Crystal record: Sn3ZnSeTe3 (Amm2)

This crystal was derived from Pb3HgSeTe3 (Amm2; itself made from PbTe by substitution) by replacing Hg by Zn, then replacing Pb by Sn.

r2SCAN: meta-GGA DFT (our DFT code), gave the structure
HSE06: hybrid DFT (our DFT code), relaxed for itself
PBEsol: plane-wave DFT (our DFT code), relaxed for itself

Computing times, on virtual CPUs of a shared AMD EPYC server
Method | k-points | One run
r2SCAN (our DFT code) | 6×4×4 | 75 s on 1 CPU
PBEsol (our DFT code) | 6×4×4 | 55 s on 1 CPU
r2SCAN+rVV10 (VASP) | 6×4×4 | not given
TASK (VASP) | 6×4×4 | not given
B1WC (VASP) | 3×2×2 | not given
HSE06 (our DFT code) | 4×2×2 | 1.8 min on 1 CPU
One run is the wall time to compute the 8-atom cell from scratch, at fixed geometry with those k-points, plus any analysis of its bands, orbitals and charges, which differs between methods. Semilocal runs correct the energies, forces and stresses of HSE06 (our DFT code) for a coarse k-mesh, and a single run's time leaves them out.

Spin-orbit coupling is left out of the properties listed below, though the crystal holds Te. The HSE06 k-mesh is coarse, which can put its gap about 0.1 eV off.

Property | Method and value
Band gap (eV) | r2SCAN gives 0.06, HSE06 gives 0.19, PBEsol gives 0.00
Formation energy (eV/atom) | r2SCAN gives −0.306, HSE06 gives −0.321, PBEsol gives −0.285
Volume per atom (Å³) | r2SCAN gives 31.04, HSE06 gives 30.94, PBEsol gives 29.24
Bulk modulus (GPa) | PBEsol gives 35
Shear modulus (GPa) | PBEsol gives 19
Debye temperature from elasticity (K) | PBEsol gives 187

The r2SCAN gap is so narrow that the bands may be crossed or inverted. TASK in the program VASP disagrees on the band gap, giving 0.45 eV.

At 0 K, r2SCAN finds no imaginary vibration at the zone centre.

data_Sn3ZnSeTe3
_symmetry_space_group_name_H-M 'Amm2'
_symmetry_Int_Tables_number 38
_cell_length_a 4.371
_cell_length_b 11.871
_cell_length_c 9.573
_cell_angle_alpha 90
_cell_angle_beta 90
_cell_angle_gamma 90
loop_
_atom_site_label
_atom_site_fract_x
_atom_site_fract_y
_atom_site_fract_z
Se1 0 0 0.4466
Te1 0 0 0.9912
Te2 0.5 0.2823 0.2255
Zn1 0.5 0 0.8307
Sn1 0 0.2647 0.009
Sn2 0.5 0 0.2624

Zn has 4 Te at 2.67 to 2.77 Å.